Relaxed structures: Mn2Ga2AlIn

The In and Al atoms of Mn2Ga2AlIn were arranged in different patterns on the sites that they share. All patterns used one cell of 24 atoms with 8 of these sites, and the atoms and the lattice relaxed.

Mn2Ga2AlIn (Pmm2), Pmm2 order with 100% unlike pairs, spin-polarized, relaxed in PBEsol:
{"group": "Pmm2", "cell": {"a": 4.309, "b": 5.361, "c": 8.631}, "sites": [["Al", "1b", 0, 0.5, 0.2481], ["Al", "1c", 0.5, 0, 0.4871], ["Ga", "1a", 0, 0, 0.2555], ["Ga", "1b", 0, 0.5, 0.751], ["Ga", "1c", 0.5, 0, 0.0119], ["Ga", "1d", 0.5, 0.5, 0.4924], ["In", "1a", 0, 0, 0.7449], ["In", "1d", 0.5, 0.5, 0.0026], ["Mn", "2g", 0, 0.237, 0.007], ["Mn", "2g", 0, 0.261, 0.4935]]}

Mn2Ga2AlIn (Pmm2), Pmm2 order with 100% unlike pairs, spin-polarized, relaxed in r2SCAN (doubtful):
{"group": "Pmm2", "cell": {"a": 4.435, "b": 5.402, "c": 8.882}, "sites": [["Al", "1b", 0, 0.5, 0.2507], ["Al", "1c", 0.5, 0, 0.4859], ["Ga", "1a", 0, 0, 0.2553], ["Ga", "1b", 0, 0.5, 0.7478], ["Ga", "1c", 0.5, 0, 0.0171], ["Ga", "1d", 0.5, 0.5, 0.4914], ["In", "1a", 0, 0, 0.7469], ["In", "1d", 0.5, 0.5, 0.9958], ["Mn", "2g", 0, 0.2409, 0.0086], ["Mn", "2g", 0, 0.2568, 0.4932]]}

Mn2Ga2AlIn (Cm), spin-polarized, relaxed in r2SCAN (doubtful):
{"group": "Cm", "cell": {"a": 10.807, "b": 8.86, "c": 8.882, "beta": 90.04}, "sites": [["Al", "2a", 0.0022, 0.5, 0.7514], ["Al", "2a", 0.2478, 0.5, 0.246], ["Al", "4b", 0.2499, 0.2508, 0.9954], ["Ga", "2a", 0.007, 0.5, 0.2474], ["Ga", "2a", 0.2432, 0.5, 0.7548], ["Ga", "2a", 0.2557, 0, 0.757], ["Ga", "2a", 0.4939, 0.5, 0.2479], ["Ga", "4b", 0.0001, 0.2508, 0.0022], ["Ga", "4b", 0.25, 0.2511, 0.5104], ["In", "2a", 0.2531, 0, 0.2478], ["In", "2a", 0.4968, 0.5, 0.7493], ["In", "4b", 0.5, 0.2504, 0.4812], ["Mn", "2a", 0.1236, 0, 0.0002], ["Mn", "2a", 0.1244, 0.5, 0.9998], ["Mn", "2a", 0.1304, 0.5, 0.5011], ["Mn", "2a", 0.1332, 0, 0.5034], ["Mn", "2a", 0.3646, 0.5, 0.495], ["Mn", "2a", 0.372, 0, 0.5093], ["Mn", "2a", 0.3722, 0.5, 0.0047], ["Mn", "2a", 0.3799, 0, 0.9954]]}

Mn2Ga2AlIn (Pmm2), Pmm2 order with 0% unlike pairs, spin-polarized, relaxed in PBEsol:
{"group": "Pmm2", "cell": {"a": 4.302, "b": 5.369, "c": 8.615}, "sites": [["Al", "1b", 0, 0.5, 0.2451], ["Al", "1d", 0.5, 0.5, 0.005], ["Ga", "1a", 0, 0, 0.2502], ["Ga", "1b", 0, 0.5, 0.7561], ["Ga", "1c", 0.5, 0, 0.0092], ["Ga", "1d", 0.5, 0.5, 0.4949], ["In", "1a", 0, 0, 0.748], ["In", "1c", 0.5, 0, 0.4854], ["Mn", "2g", 0, 0.2518, 0.0058], ["Mn", "2g", 0, 0.2731, 0.4944]]}

Mn2Ga2AlIn (Pmm2), Pmm2 order with 0% unlike pairs, spin-polarized, relaxed in r2SCAN (doubtful):
{"group": "Pmm2", "cell": {"a": 4.427, "b": 5.409, "c": 8.86}, "sites": [["Al", "1b", 0, 0.5, 0.2468], ["Al", "1d", 0.5, 0.5, 0.0061], ["Ga", "1a", 0, 0, 0.2485], ["Ga", "1b", 0, 0.5, 0.7554], ["Ga", "1c", 0.5, 0, 0.0112], ["Ga", "1d", 0.5, 0.5, 0.4965], ["In", "1a", 0, 0, 0.7498], ["In", "1c", 0.5, 0, 0.4775], ["Mn", "2g", 0, 0.2529, 0.0066], ["Mn", "2g", 0, 0.2674, 0.4948]]}
